Monoclinic Hf2Sn2S3TeSe4 from first principles

This crystal was derived from Hf2Sn2S3Se5 (Pm; itself made from HfSe2 by substitution) by replacing 20% of the Se by Te in an ordered pattern.

Structure relaxed by r2SCAN+D3(BJ) in the program VASP. Relaxed separately: PBE+D3(BJ) (VASP).

Computing times, on virtual CPUs of a shared server
Method | k-points | One run
r2SCAN+D3(BJ) (VASP) | 5×9×3 | not given
r2SCAN+D3(BJ) (GPAW) | 5×9×3 | 7.1 min on 8 CPUs
PBE+D3(BJ) (VASP) | 5×9×3 | not given
One run is the wall time to compute the 12-atom cell from scratch, at fixed geometry with those k-points, plus any analysis of its bands, orbitals and charges, which differs between methods.

The density of states is a broadened average over interpolated bands, and can be 20% or more from the value at the Fermi level itself. The formation energy's elemental references include the S8 molecule.

Formation energy (eV/atom): r2SCAN+D3(BJ) gives −0.972, PBE+D3(BJ) gives −0.842
Volume per atom (Å³): r2SCAN+D3(BJ) gives 25.81, PBE+D3(BJ) gives 25.10
Density of states within 0.4 eV of E_F (states/eV per atom): r2SCAN+D3(BJ) gives 0.15, PBE+D3(BJ) gives 0.21

It has no band gap in r2SCAN+D3(BJ).

Its r2SCAN+D3(BJ) energy of mixing from Hf2Sn2S3Se5 and Hf2Sn2S3Te5 in the Pm structure is −4 meV/atom.

The crystal is monoclinic (Pm). Its primitive cell in POSCAR format:
Hf2Sn2S3TeSe4
1.0
6.6576 0 0.0046
0 -3.7156 0
-0.0138 0 -12.5192
S Te Se Sn Hf
3 1 4 2 2
Direct
0.3382 0 0.8865
0.8372 0.5 0.8882
0.8339 0.5 0.3773
0.1847 0.5 0.6402
0.1769 0.5 0.1238
0.3275 0 0.3678
0.6526 0 0.616
0.6517 0 0.1244
0.9894 0 0.0092
0.99 0 0.4973
0.5036 0.5 0.9883
0.5142 0.5 0.481